Ag3Cu3Sn2 (Pmmm)

This crystal was built from Ni3Cu3Sn2 (Pmmm; itself made from Ni3Sn by substitution) by replacing Ni by Ag.

We optimised the atoms and lattice with plane-wave PBEsol in our DFT code, keeping the symmetry. For comparison we relaxed it with the hybrid HSE06 (our DFT code), the machine-learned potential PET-OMat-S and r2SCAN (our DFT code).

Computing times, on virtual CPUs of a shared AMD EPYC server
Method | k-points | One run
PBEsol (our DFT code) | 10×10×5 | 59 s on 1 CPU
TM (VASP) | 10×10×5 | not given
r2SCAN (our DFT code) | 10×10×5 | 58 s on 1 CPU
HSE06 (our DFT code) | 8×8×4 | 59 s on 6 CPUs
PET-OMat-S | n/a | under 1 s on 1 CPU
One run is the wall time to compute the 8-atom cell from scratch, at fixed geometry with those k-points, plus any analysis of its bands, orbitals and charges, which differs between methods.

HSE06 tends to make a metal's bands too wide and its moments too large, so a GGA is often nearer to measurement. The density of states is a broadened average over interpolated bands, and can be 20% or more from the value at the Fermi level itself.

The crystal is orthorhombic (Pmmm). Its primitive cell in extended XYZ format, in Å:
8
Lattice="3.9192 0 0 0 4.0598 0 0 0 8.0796" pbc="T T T"
Ag 0 0 4.04
Ag 0 2.03 6.132
Ag 0 2.03 1.948
Cu 1.96 0 1.946
Cu 1.96 0 6.134
Cu 1.96 2.03 0
Sn 0 0 0
Sn 1.96 2.03 4.04

Property | PBEsol | HSE06 | PET-OMat-S | r2SCAN
Formation energy (eV/atom) | 0.059 | 0.041 | 0.069 | 0.131
Volume per atom (Å³) | 16.07 | 16.90 | 17.06 | 16.50
Bulk modulus (GPa) | 111 | n/a | 86 | 102
Density of states at E_F (states/eV per atom) | 0.29 | 0.22 | n/a | 0.27
Shear modulus (GPa) | 28 | n/a | 19 | 25
Debye temperature from elasticity (K) | 225 | n/a | 190 | 216
Highest phonon at Γ (cm⁻¹) | 175 | n/a | 158 | 168

It has no band gap in PBEsol. It has none in HSE06 either.

At 0 K, PBEsol finds no imaginary vibration at the zone centre, though PET-OMat-S finds it unstable, with imaginary vibration in a supercell of 32 atoms (down to 27i cm⁻¹). In PBEsol it is unstable against its elements.